Relaxed structures: SnSi6C7

The amount of Ga in SnSi6C7 was varied, by putting it in place of one Si atom (site 5 of 6) in cells of 42 and 14 atoms. In each cell the atoms and the lattice relaxed.

Ga substituting for Si (site 5 of 6) in SnSi6C7 (R3m), 5.56% Ga, relaxed in r2SCAN (VASP):
42
Lattice="0 -5.4589 0.0001 4.728 2.7295 -0.0001 0 1.8192 18.1864" pbc="T T T"
Si 1.577 -2.73 0.125
Si 3.152 0.001 0.124
Si 4.727 2.729 0.125
C 0 -3.64 0.723
C 1.576 -0.91 0.723
C 3.152 1.819 0.732
Si 0 -3.64 2.625
Si 1.576 -0.91 2.625
Si 3.152 1.819 2.641
C 0.01 -1.826 3.224
C 3.152 -1.808 3.224
C 1.566 0.904 3.224
Si 3.152 -1.825 5.138
Si 1.581 0.912 5.137
Si 4.723 0.912 5.137
C 3.152 1.819 5.657
C 0 -3.64 5.768
C 1.576 -0.91 5.768
Si 0 -3.639 7.675
Si 1.576 -0.91 7.675
Ga 3.152 1.82 7.663
C 1.484 -2.677 8.325
C 3.152 -0.107 8.325
C 0.092 0.052 8.325
Si 1.564 -2.722 10.168
Si 0.012 0.007 10.168
Si 3.152 -0.013 10.168
C 3.152 -1.827 10.799
C 1.583 0.914 10.799
C 4.721 0.914 10.799
Sn 3.152 -1.823 12.968
Sn 1.579 0.912 12.967
Sn 4.725 0.912 12.967
C 1.573 -2.728 13.951
C 0.003 0.002 13.951
C 3.152 -0.002 13.95
Si 1.575 -2.73 15.803
Si 0.001 0 15.803
Si 3.152 -0.001 15.803
C 1.577 -0.91 16.408
C 4.727 -0.91 16.408
C 3.152 1.82 16.406

Ga substituting for Si (site 5 of 6) in SnSi6C7 (R3m), 5.56% Ga, relaxed in PBEsol (VASP):
42
Lattice="0 -5.4578 0.0005 4.7269 2.7289 -0.0002 0 1.8176 18.178" pbc="T T T"
Si 1.577 -2.73 0.126
Si 3.151 0.001 0.125
Si 4.726 2.728 0.126
C 0 -3.639 0.722
C 1.576 -0.91 0.722
C 3.151 1.819 0.732
Si 0 -3.639 2.626
Si 1.576 -0.91 2.626
Si 3.151 1.819 2.644
C 0.01 -1.825 3.223
C 3.151 -1.808 3.223
C 1.565 0.904 3.223
Si 3.151 -1.824 5.138
Si 1.579 0.912 5.137
Si 4.723 0.912 5.137
C 3.151 1.819 5.658
C 0 -3.639 5.765
C 1.576 -0.91 5.764
Si 0 -3.639 7.672
Si 1.576 -0.91 7.672
Ga 3.151 1.819 7.663
C 1.488 -2.679 8.319
C 3.151 -0.102 8.319
C 0.087 0.05 8.318
Si 1.565 -2.723 10.166
Si 0.011 0.006 10.166
Si 3.151 -0.013 10.166
C 3.151 -1.827 10.797
C 1.582 0.913 10.796
C 4.72 0.913 10.796
Sn 3.151 -1.825 12.957
Sn 1.579 0.91 12.956
Sn 4.724 0.91 12.956
C 1.573 -2.729 13.941
C 0.003 0 13.94
C 3.151 -0.004 13.94
Si 1.575 -2.731 15.797
Si 0.001 -0.002 15.797
Si 3.151 -0.003 15.796
C 1.576 -0.912 16.399
C 4.726 -0.912 16.399
C 3.151 1.818 16.397

Ga substituting for Si (site 5 of 6) in SnSi6C7 (R3m), 16.7% Ga, relaxed in r2SCAN (VASP):
14
Lattice="-1.5784 2.7339 0 -1.5784 -2.7339 0 1.5784 -0.9113 18.4581" pbc="T T T"
Si 0 0 0.111
C -1.578 -0.911 0.707
Si -1.578 -0.911 2.617
C -1.578 0.911 3.206
Si -1.578 0.911 5.125
C -1.578 -0.911 5.705
Ga -1.578 -0.911 7.706
C 0 0 8.581
Si 0 0 10.416
C 0 -1.823 11.047
Sn 0 -1.823 13.221
C 0 0 14.203
Si 0 0 16.06
C -1.578 -0.911 16.66

Ga substituting for Si (site 5 of 6) in SnSi6C7 (R3m), 16.7% Ga, relaxed in PBEsol (VASP):
14
Lattice="-1.5774 2.7321 0 -1.5774 -2.7321 0 1.5774 -0.9107 18.4422" pbc="T T T"
Si 0 0 0.113
C -1.577 -0.911 0.707
Si -1.577 -0.911 2.619
C -1.577 0.911 3.205
Si -1.577 0.911 5.125
C -1.577 -0.911 5.706
Ga -1.577 -0.911 7.7
C 0 0 8.566
Si 0 0 10.405
C 0 -1.821 11.037
Sn 0 -1.821 13.203
C 0 0 14.187
Si 0 0 16.046
C -1.577 -0.911 16.644
